Relaxed structures: RbCl

In RbCl, every Cl atom was replaced by F, Br or I. Each began in the structure of RbCl, and the atoms and the lattice relaxed within its symmetry.

RbCl (Fm-3m), relaxed in r2SCAN+D4 (VASP):
{"group": "Fm-3m", "cell": {"a": 6.59}, "sites": [["Cl", "4b", 0, 0, 0.5], ["Rb", "4a", 0, 0, 0]]}

RbCl (Fm-3m), relaxed in PBE+D3 (SIESTA):
{"group": "Fm-3m", "cell": {"a": 6.708}, "sites": [["Cl", "4b", 0, 0, 0.5], ["Rb", "4a", 0, 0, 0]]}

RbF (Fm-3m), relaxed in r2SCAN+D4 (VASP):
{"group": "Fm-3m", "cell": {"a": 5.623}, "sites": [["F", "4b", 0, 0, 0.5], ["Rb", "4a", 0, 0, 0]]}

RbF (Fm-3m), relaxed in PBE+D3 (SIESTA):
{"group": "Fm-3m", "cell": {"a": 5.693}, "sites": [["F", "4b", 0, 0, 0.5], ["Rb", "4a", 0, 0, 0]]}

RbBr (Fm-3m), relaxed in r2SCAN+D4 (VASP):
{"group": "Fm-3m", "cell": {"a": 6.9}, "sites": [["Br", "4b", 0, 0, 0.5], ["Rb", "4a", 0, 0, 0]]}

RbBr (Fm-3m), relaxed in PBE+D3 (SIESTA):
{"group": "Fm-3m", "cell": {"a": 7.009}, "sites": [["Br", "4b", 0, 0, 0.5], ["Rb", "4a", 0, 0, 0]]}

RbI (Fm-3m), relaxed in r2SCAN+D4 (VASP):
{"group": "Fm-3m", "cell": {"a": 7.363}, "sites": [["I", "4b", 0, 0, 0.5], ["Rb", "4a", 0, 0, 0]]}

RbI (Fm-3m), relaxed in PBE+D3 (SIESTA):
{"group": "Fm-3m", "cell": {"a": 7.406}, "sites": [["I", "4b", 0, 0, 0.5], ["Rb", "4a", 0, 0, 0]]}

RbBr (Fm-3m), held on the lattice of RbCl, relaxed in PBEsol (VASP):
{"group": "Fm-3m", "cell": {"a": 6.546}, "sites": [["Br", "4b", 0, 0, 0.5], ["Rb", "4a", 0, 0, 0]]}

RbBr (Fm-3m), held on the lattice of RbCl, relaxed in PBE (Quantum ESPRESSO):
{"group": "Fm-3m", "cell": {"a": 6.696}, "sites": [["Br", "4b", 0, 0, 0.5], ["Rb", "4a", 0, 0, 0]]}

RbBr (Fm-3m), held on the lattice of RbCl, relaxed in r2SCAN+D4 (VASP):
{"group": "Fm-3m", "cell": {"a": 6.59}, "sites": [["Br", "4b", 0, 0, 0.5], ["Rb", "4a", 0, 0, 0]]}

RbBr (Fm-3m), held on the lattice of RbCl, relaxed in PBE+D3 (SIESTA):
{"group": "Fm-3m", "cell": {"a": 6.709}, "sites": [["Br", "4b", 0, 0, 0.5], ["Rb", "4a", 0, 0, 0]]}
